Crystal record: TaMoS2Se2 (Cm)

The starting structure is that of TaMoS4 (Cm), with half of the S replaced by Se in one ordered arrangement.

How was it computed?
Structure relaxed by PBE+D3(BJ) in the program VASP.

Computing times, on virtual CPUs of a shared server
Method | k-points | One run
PBE+D3(BJ) (VASP) | 11×6×11 | not given
MS2 (GPAW) | 11×6×11 | 12 min on 6 CPUs
One run is the wall time to compute the 6-atom cell from scratch, at fixed geometry with those k-points, plus any analysis of its bands, orbitals and charges, which differs between methods.

The density of states is a broadened average over interpolated bands, and can be 20% or more from the value at the Fermi level itself. The formation energy's elemental references include the S8 molecule.

What does the calculation predict?
Property | PBE+D3(BJ)
Formation energy (eV/atom) | −0.912
Volume per atom (Å³) | 19.05
Density of states at E_F (states/eV per atom) | 0.49

It has no band gap in PBE+D3(BJ), and the states at the Fermi level are mainly Mo d and Ta d.

Where are the atoms?
The crystal is monoclinic, Cm (No. 8), with a = 12.229 Å, b = 3.299 Å, c = 5.705 Å, β = 96.7°. Its sites are S 2a (0.3742, 0, 0.779), 2a (0.6272, 0, 0.223); Se 2a (0.8909, 0, 0.288), 2a (0.1071, 0, 0.710); Mo 2a (0.2510, 0, 0.418); Ta 2a (0.7495, 0, 0.915).